Crystal record: HfPt4S2Se8 (Cm)

The starting structure is that of PtSe2 (P-3m1), with 1/5 of the Pt replaced by Hf and 1/5 of the Se replaced by S in one ordered arrangement.

How was it computed?
Structure relaxed by r2SCAN+D3(BJ) in our DFT code. Also run on that structure: the hybrid HSE06+D3(BJ) (our DFT code) and the hybrid HSEsol (our DFT code). Relaxed separately: rVV10 (our DFT code).

Computing times, on virtual CPUs of a shared AMD EPYC server
Method | k-points | One run
r2SCAN+D3(BJ) (our DFT code) | 9×9×2 | 2.8 min on 2 CPUs
r2SCAN+D3(BJ) (VASP) | 9×9×2 | not given
rVV10 (our DFT code) | 9×9×2 | 2 min on 2 CPUs
r2SCAN (our DFT code) | 9×9×2 | 1.7 min on 2 CPUs
HSE06+D3(BJ) (our DFT code) | 7×7×2 | 2 min on 8 CPUs
HSEsol (our DFT code) | 7×7×2 | 2.3 min on 8 CPUs
One run is the wall time to compute the 15-atom cell from scratch, at fixed geometry with those k-points, plus any analysis of its bands, orbitals and charges, which differs between methods. Semilocal runs correct the energies, forces and stresses of HSE06+D3(BJ) (our DFT code) and HSEsol (our DFT code) for a coarse k-mesh, and a single run's time leaves them out.

Spin-orbit coupling is left out of the properties listed below, though the crystal holds Pt. The formation energy's elemental references include the S8 molecule. HSEsol is HSE06's screened hybrid on PBEsol in place of PBE. The HSE06+D3(BJ) k-mesh is coarse, which can put its gap about 0.05 eV off. The density of states is a broadened average over interpolated bands, and can be 20% or more from the value at the Fermi level itself.

Where are the atoms?
The crystal is monoclinic (Cm). Its primitive cell in fractional coordinates:
a, b, c = 6.864, 6.864, 13.783 Å; α, β, γ = 93.43°, 93.43°, 31.02°
S 0.7747 0.7747 0.2117
S 0.6041 0.6041 0.9736
Se 0.0206 0.0206 0.1806
Se 0.1797 0.1797 0.4178
Se 0.4607 0.4607 0.3886
Se 0.578 0.578 0.618
Se 0.8333 0.8333 0.5889
Se 0.9632 0.9632 0.8175
Se 0.2173 0.2173 0.783
Se 0.3663 0.3663 0.0257
Hf 0.8196 0.8196 0.3889
Pt 0.9901 0.9901 0.9988
Pt 0.397 0.397 0.2065
Pt 0.2049 0.2049 0.601
Pt 0.5904 0.5904 0.7995

What does the calculation predict?
Property | Method and value
Band gap (eV) | r2SCAN+D3(BJ) gives 0.15, HSE06+D3(BJ) gives 0.51, rVV10 gives 0.00, HSEsol gives 0.46
Formation energy (eV/atom) | r2SCAN+D3(BJ) gives −0.650, rVV10 gives −0.533
Volume per atom (Å³) | r2SCAN+D3(BJ) gives 22.26, rVV10 gives 22.58
Density of states within 0.4 eV of E_F (states/eV per atom) | rVV10 gives 0.21